Crystal record: WHfTiO6 (P1)

WHfTiO6 was derived from WTi2O6 (C2; itself made from TiO2 by substitution) by replacing 50% of the Ti by Hf in an ordered pattern.

How was it computed?
PBEsol: plane-wave DFT (our DFT code), gave the structure
HSE06: hybrid DFT (our DFT code), relaxed for itself
PET-OMat-S: machine-learned potential, relaxed for itself

Computing times, on virtual CPUs of a shared AMD EPYC server
Method | k-points | One run
PBEsol (our DFT code) | 7×7×5 | 2.5 min on 1 CPU
MS-B86bl (VASP) | 7×7×5 | not given
HSE06 (our DFT code) | 7×7×5 | 1.8 min on 6 CPUs
PET-OMat-S | n/a | under 1 s on 1 CPU
One run is the wall time to compute the 9-atom cell from scratch, at fixed geometry with those k-points, plus any analysis of its bands, orbitals and charges, which differs between methods.

Spin-orbit coupling is left out of the properties listed below, though the crystal holds W.

Where are the atoms?
The crystal is triclinic (P1). Its primitive cell in fractional coordinates:
a, b, c = 5.662, 6.034, 6.899 Å; α, β, γ = 90.18°, 89.66°, 53.67°
O 0.7264 0.5266 0.1799
O 0.1629 0.2056 0.4948
O 0.4875 0.7381 0.8229
O 0.502 0.2706 0.8202
O 0.8312 0.7952 0.4941
O 0.2907 0.4634 0.1877
Hf 0.4952 0.0026 0.6653
Ti 0.0024 0.4978 0.3356
W 0.5017 0.5 0.9996

What does the calculation predict?
Property | PBEsol | HSE06 | PET-OMat-S
Band gap (eV) | 0.04 | 1.44 | n/a
Formation energy (eV/atom) | −2.485 | −2.584 | n/a
Volume per atom (Å³) | 21.10 | 20.92 | 20.70
Bulk modulus (GPa) | 34 | n/a | 34
Harmonic-mean electron mass (m_e) | n/a | 1.159 | n/a
Shear modulus (GPa) | 7 | n/a | 13

PBEsol in the program Quantum ESPRESSO has no result, as its relaxation didn't settle in 14 steps. Local-orbital PBEsol in the program CP2K has no result, as its relaxation didn't settle in 14 steps.

What is known of its stability?
At 0 K, PBEsol finds no imaginary vibration at the zone centre. Its PBEsol energy of mixing from WTi2O6 and WHf2O6 in the C2 structure is +11 meV/atom.